Relaxed structures: HgO

The amount of Bi in HgO was varied, by putting it in place of one Hg atom in cells of 32, 16 and 8 atoms. In each cell the atoms and the lattice relaxed.

HgO (Pnma), relaxed in rVV10:
{"group": "Pnma", "cell": {"a": 6.767, "b": 5.583, "c": 3.614}, "sites": [["Hg", "4c", 0.1151, 0.75, 0.7524], ["O", "4c", 0.1364, 0.25, 0.9152]]}

Bi substituting for Hg in HgO (Pnma), 6.25% Bi, relaxed in r2SCAN+D3(BJ) (doubtful):
32
Lattice="-6.7737 5.4375 -0.1991 6.7737 5.4375 0.1991 -0.2167 -5.4375 -7.0475" pbc="T T T"
O -1.186 -1.359 -6.809
O -1.501 4.078 -6.497
Hg -4.434 1.398 -6.244
Hg -1.031 1.431 -6.174
Hg 2.339 1.321 -6.045
Hg 5.742 1.288 -5.975
O 2.112 -1.359 -5.672
O 2.467 4.078 -5.598
O -2.743 1.672 -5.052
O 4.031 1.047 -4.853
Bi -2.744 4.078 -4.588
Hg 0.514 -1.359 -4.449
Hg 0.808 4.078 -4.409
Hg 4.048 4.078 -4.325
O 0.923 1.346 -3.704
O 0.923 6.81 -3.704
O -1.143 -1.359 -3.26
O -0.871 4.078 -3.31
Hg -4.202 1.34 -2.675
Hg -0.792 1.341 -2.596
Hg -0.792 6.815 -2.596
Hg 2.572 1.379 -2.476
O -4.043 4.078 -2.481
O 2.447 4.078 -2.037
O -2.506 1.305 -1.489
O -2.506 6.851 -1.489
Hg -5.986 4.078 -1.116
Hg -2.557 4.078 -1.065
Hg 0.75 4.078 -0.886
Hg 4.078 4.078 -0.761
O 0.909 1.241 -0.214
O 0.909 6.916 -0.214

Bi substituting for Hg in HgO (Pnma), 6.25% Bi, relaxed in rVV10:
32
Lattice="-6.9151 5.4813 -0.2295 6.9151 5.4813 0.2295 -0.2489 -5.4813 -7.1834" pbc="T T T"
O -1.227 -1.37 -6.924
O -1.531 4.111 -6.654
Hg -4.549 1.376 -6.386
Hg -1.081 1.434 -6.308
Hg 2.366 1.365 -6.156
Hg 5.834 1.307 -6.078
O 2.144 -1.37 -5.79
O 2.5 4.111 -5.678
O -2.828 1.668 -5.138
O 4.087 1.073 -4.909
Bi -2.824 4.111 -4.695
Hg 0.522 -1.37 -4.526
Hg 0.793 4.111 -4.467
Hg 4.122 4.111 -4.377
O 0.923 1.361 -3.798
O 0.923 6.861 -3.798
O -0.938 4.111 -3.361
O -1.175 -1.37 -3.31
Hg -0.833 1.357 -2.662
Hg -0.833 6.865 -2.662
Hg 2.605 1.392 -2.523
O -4.143 4.111 -2.528
Hg 2.605 6.83 -2.523
O 2.492 4.111 -2.077
O -2.581 1.317 -1.516
O -2.581 6.905 -1.516
Hg -6.078 4.111 -1.113
Hg -2.607 4.111 -1.083
Hg 0.774 4.111 -0.89
Hg 4.176 4.111 -0.778
O 0.938 1.145 -0.24
O 0.938 7.077 -0.24

Bi substituting for Hg in HgO (Pnma), 12.5% Bi, relaxed in r2SCAN+D3(BJ) (doubtful):
16
Lattice="0.081 5.1748 3.5183 0.081 -5.1748 3.5183 6.9999 0 0.1585" pbc="T T T"
Hg 6.19 1.315 1.041
O 2.907 -1.294 1.103
O 4.395 1.512 2.188
Hg 4.283 -1.294 2.605
Hg 0.865 -1.294 2.704
Hg 1.034 3.881 2.817
O 1.002 -3.525 3.177
O 1.002 0.937 3.177
O 5.628 -1.294 4.128
Hg 2.721 -3.851 4.435
Hg 2.721 1.263 4.435
O 6.568 3.881 4.36
Hg 6.271 1.272 4.56
O 2.674 -1.294 5.022
O 4.476 1.076 5.707
Bi 4.557 -1.294 6.102

Bi substituting for Hg in HgO (Pnma), 12.5% Bi, relaxed in rVV10:
16
Lattice="0.0303 5.2558 3.5738 0.0303 -5.2558 3.5738 7.1168 0 0.0575" pbc="T T T"
O 2.974 -1.314 1.099
O 4.466 1.526 2.205
Hg 4.368 -1.314 2.639
Hg 0.869 -1.314 2.729
Hg 0.97 3.942 2.796
O 0.946 -3.576 3.157
O 0.946 0.948 3.157
O 5.728 -1.314 4.204
O 6.56 3.942 4.237
Hg 2.701 -3.913 4.467
Hg 6.308 -3.905 4.53
Hg 2.701 1.285 4.467
Hg 6.308 1.277 4.53
O 2.58 -1.314 5.027
O 4.497 1.102 5.779
Bi 4.525 -1.314 6.192

Bi substituting for Hg in HgO (Pnma), 25% Bi, relaxed in r2SCAN+D3(BJ) (doubtful):
8
Lattice="0.0011 0 -3.766 0 -4.6941 0 -7.1274 0 0.0025" pbc="T T T"
O -4.252 -1.174 -3.219
O -1.091 -1.174 -3.218
Hg -4.631 -3.521 -2.549
Hg -0.711 -3.521 -2.547
O -2.674 -3.521 -1.348
Bi -2.672 -1.174 -0.934
Hg -6.237 -1.174 -0.822
O -6.236 -3.521 -0.417

Bi substituting for Hg in HgO (Pnma), 25% Bi, relaxed in rVV10:
8
Lattice="0.0007 0 -3.7845 0 -4.7806 0 -7.3565 0 0.0016" pbc="T T T"
O -4.367 -1.195 -3.168
O -1.148 -1.195 -3.167
Hg -4.749 -3.585 -2.616
Hg -0.767 -3.585 -2.615
O -2.759 -3.585 -1.33
Bi -2.758 -1.195 -0.941
Hg -6.437 -1.195 -0.818
O -6.437 -3.585 -0.476
